Relaxed structures: Ni2Zn2SbAs

In Ni2Zn2SbAs, one As atom in 4 was replaced by Si, P or Ga. All runs used one cell of 24 atoms, in which the atoms and the lattice relaxed.

Ni2Zn2SbAs (P4mm), relaxed in PBEsol:
{"group": "P4mm", "cell": {"a": 3.561, "c": 6.902}, "sites": [["As", "1b", 0.5, 0.5, 0.359], ["Ni", "1a", 0, 0, 0.2667], ["Ni", "1b", 0.5, 0.5, 0.7323], ["Sb", "1a", 0, 0, 0.6324], ["Zn", "2c", 0, 0.5, 0.0048]]}

Si substituting for As in Ni2Zn2SbAs (P4mm), 1 in 4, relaxed in PBEsol:
24
Lattice="0 0 -6.9278 -0.048 -7.4775 0 -6.8349 3.6919 3.4639" pbc="T T T"
Sb -2.578 -5.708 -5.256
Sb -2.505 -1.912 -5.177
Zn -0.208 -3.674 -4.99
Zn -0.165 -5.677 -3.467
As -4.525 -4.29 -3.467
Ni -2.15 -3.85 -3.467
Zn -6.725 -1.706 -3.467
As -4.261 -0.312 -3.467
Ni -1.721 -0.029 -3.467
Ni -5.043 1.357 -1.989
Zn -6.638 -3.723 -1.896
Zn -0.208 -3.674 -1.944
Sb -2.505 -1.912 -1.757
Sb -2.578 -5.708 -1.678
Ni -5.044 -1.453 -1.467
Ni -1.996 -3.827 -0.003
As -4.445 -3.268 -0.003
Zn -0.177 -1.998 -0.003
Ni -1.817 -0.087 -0.003
Si -4.338 0.217 -0.003
Zn -6.356 2.108 -0.003
Ni -5.044 -1.453 1.461
Zn -6.638 -3.723 1.89
Ni -5.043 1.357 1.983

P substituting for As in Ni2Zn2SbAs (P4mm), 1 in 4, relaxed in PBEsol:
24
Lattice="0 0 -6.9786 0.022 -7.4179 0 -6.856 3.7303 3.4893" pbc="T T T"
Zn -0.197 -3.756 -5.378
Sb -2.485 -5.555 -5.267
Sb -2.53 -1.808 -5.192
Zn -0.166 -5.46 -3.475
As -4.435 -4.217 -3.475
Ni -1.983 -3.658 -3.475
Zn -6.378 -2.05 -3.475
As -4.313 -0.149 -3.475
Ni -1.782 0.045 -3.475
Sb -2.53 -1.808 -1.757
Ni -5.044 1.466 -1.828
Sb -2.485 -5.555 -1.683
Zn -0.197 -3.756 -1.572
Zn -6.602 -3.734 -1.608
Ni -5.031 -1.306 -1.394
Ni -2.091 -3.644 0.014
As -4.48 -3.206 0.014
Zn -0.088 -1.804 0.014
Ni -1.808 -0.013 0.014
P -4.244 0.284 0.014
Zn -6.776 1.708 0.014
Ni -5.031 -1.306 1.423
Zn -6.602 -3.734 1.637
Ni -5.044 1.466 1.857

Ga substituting for As in Ni2Zn2SbAs (P4mm), 1 in 4, relaxed in PBEsol:
{"group": "I4mm", "cell": {"a": 7.099, "c": 13.84}, "sites": [["As", "2a", 0, 0, 0.8195], ["As", "4b", 0, 0.5, 0.3181], ["Ga", "2a", 0, 0, 0.3272], ["Ni", "2a", 0, 0, 0.1343], ["Ni", "2a", 0, 0, 0.6346], ["Ni", "4b", 0, 0.5, 0.1333], ["Ni", "8c", 0.2411, 0.2411, 0.8667], ["Sb", "8c", 0.2489, 0.2489, 0.1842], ["Zn", "8d", 0, 0.249, 0.4944], ["Zn", "8d", 0, 0.2506, 0.0001]]}
